Relaxed structures: Ti2Pd2GaSb

The amount of Nb in Ti2Pd2GaSb was varied, by putting it in place of one Ti atom in cells of 24 and 12 atoms. In each cell the atoms and the lattice relaxed.

Ti2Pd2GaSb (I-42d), relaxed in r2SCAN (VASP):
{"group": "I-42d", "cell": {"a": 6.071, "c": 12.1}, "sites": [["Ga", "4a", 0, 0, 0], ["Pd", "8d", 0.2425, 0.75, 0.125], ["Sb", "4b", 0, 0, 0.5], ["Ti", "8c", 0, 0, 0.2437]]}

Ti2Pd2GaSb (I-42d), relaxed in BEEF-vdW (VASP):
{"group": "I-42d", "cell": {"a": 6.136, "c": 12.228}, "sites": [["Ga", "4a", 0, 0, 0], ["Pd", "8d", 0.2419, 0.75, 0.125], ["Sb", "4b", 0, 0, 0.5], ["Ti", "8c", 0, 0, 0.2443]]}

Nb substituting for Ti in Ti2Pd2GaSb (I-42d), 12.5% Nb, relaxed in r2SCAN (VASP):
24
Lattice="-3.0337 3.0427 6.0686 3.0337 -3.0427 6.0686 6.0659 6.0839 0" pbc="T T T"
Sb 3.033 0 3.04
Sb 3.033 6.084 3.037
Ti 6.06 6.074 2.96
Ti 3.04 3.048 3.108
Pd 1.52 1.558 4.544
Pd 4.549 4.514 4.552
Nb 0 3.042 5.998
Ti 6.066 3.042 5.996
Sb 6.065 0.014 6.071
Ga 3.04 3.041 6.067
Ga 9.092 3.042 6.067
Ti 3.033 6.084 6.141
Sb 6.067 6.069 6.071
Ti 3.033 0 6.152
Pd 1.567 -1.525 7.591
Pd 4.499 1.524 7.591
Pd 1.561 4.565 7.583
Pd 4.504 7.604 7.583
Ti 3.039 3.051 9.028
Ga 3.033 0 9.096
Ga 3.033 6.084 9.101
Ti 6.059 6.077 9.176
Pd 1.513 1.484 10.613
Pd 4.55 4.612 10.621

Nb substituting for Ti in Ti2Pd2GaSb (I-42d), 12.5% Nb, relaxed in PBEsol (VASP):
24
Lattice="-3.0126 3.0215 6.024 3.0126 -3.0215 6.024 6.0236 6.0415 0" pbc="T T T"
Ti 6.018 6.033 2.943
Sb 3.012 0 3.014
Ga 6.024 3.02 3.013
Sb 3.011 6.042 3.015
Ti 3.018 3.027 3.079
Pd 1.511 1.546 4.51
Pd 4.517 4.484 4.519
Sb 6.023 0.014 6.026
Nb 0 3.021 5.96
Ga 3.02 3.02 6.022
Ti 6.024 3.02 5.958
Ga 9.028 3.021 6.022
Sb 6.025 6.027 6.026
Ti 3.012 0 6.1
Ti 3.011 6.042 6.09
Pd 1.557 -1.514 7.535
Pd 4.468 1.513 7.535
Pd 1.551 4.534 7.528
Pd 4.472 7.55 7.528
Ga 3.012 0 9.029
Ti 3.017 3.03 8.967
Ti 6.018 6.035 9.103
Pd 1.501 1.475 10.534
Pd 4.519 4.579 10.543

Nb substituting for Ti in Ti2Pd2GaSb (I-42d), 12.5% Nb, relaxed in BEEF-vdW (VASP):
24
Lattice="-3.0643 3.0741 6.1331 3.0643 -3.0741 6.1331 6.1293 6.1487 0" pbc="T T T"
Ti 6.123 6.139 2.998
Ti 3.072 3.082 3.135
Ga 6.129 3.075 3.069
Sb 3.065 6.149 3.07
Pd 1.541 1.575 4.588
Pd 4.596 4.56 4.603
Sb 6.127 0.01 6.135
Nb 0 3.074 6.066
Ga 3.069 3.073 6.131
Ti 6.129 3.075 6.067
Ga 9.19 3.076 6.131
Sb 6.132 6.139 6.135
Ti 3.065 0 6.21
Ti 3.065 6.149 6.2
Pd 1.587 -1.54 7.672
Pd 4.542 1.54 7.672
Pd 1.586 4.617 7.666
Pd 4.544 7.681 7.666
Ti 3.071 3.084 9.131
Ga 3.065 0 9.196
Sb 0 3.074 9.195
Ti 6.121 6.141 9.268
Pd 1.524 1.5 10.721
Pd 4.598 4.663 10.736

Nb substituting for Ti in Ti2Pd2GaSb (I-42d), 25% Nb, relaxed in r2SCAN (VASP):
12
Lattice="-6.0684 0.0004 0 -0.0004 6.1082 0 -3.034 -3.0539 -6.071" pbc="T T T"
Ti -3.034 0 -5.992
Pd -4.498 -1.524 -4.551
Pd -7.638 1.525 -4.551
Ti -3.034 3.054 -3.109
Ti -6.068 0 -2.964
Ga -3.034 0 -3.039
Sb -6.069 3.054 -3.03
Pd -4.561 1.486 -1.525
Pd -1.508 4.622 -1.525
Nb -3.034 0 -0.069
Ga 0 0 -0.001
Sb -3.034 3.054 0

Nb substituting for Ti in Ti2Pd2GaSb (I-42d), 25% Nb, relaxed in PBEsol (VASP):
12
Lattice="-6.0276 0.0003 0 -0.0003 6.0651 0 -3.0137 -3.0324 -6.0241" pbc="T T T"
Ti -3.014 0 -5.952
Pd -4.468 -1.512 -4.515
Pd -7.587 1.512 -4.515
Ti -3.014 3.033 -3.078
Ga -3.014 0 -3.014
Sb -6.028 3.033 -3.009
Ti -6.028 0 -2.948
Pd -4.532 1.477 -1.514
Pd -1.496 4.589 -1.514
Nb -3.014 0 -0.061
Ga 0 0 0
Sb -3.014 3.033 -0.001

Nb substituting for Ti in Ti2Pd2GaSb (I-42d), 25% Nb, relaxed in BEEF-vdW (VASP):
12
Lattice="-6.1288 -0.0034 0 0.0034 6.1759 0 -3.0661 -3.0897 -6.129" pbc="T T T"
Ti -3.064 -0.002 -6.056
Pd -4.536 -1.538 -4.592
Pd -7.722 1.531 -4.592
Ga -3.064 -0.002 -3.06
Sb -6.127 3.085 -3.07
Ti -3.063 3.086 -3.128
Ti -6.129 -0.003 -2.999
Pd -4.612 1.5 -1.541
Pd -1.513 4.673 -1.541
Nb -3.064 -0.002 -0.062
Ga 0 0 0
Sb -3.063 3.086 -0.003
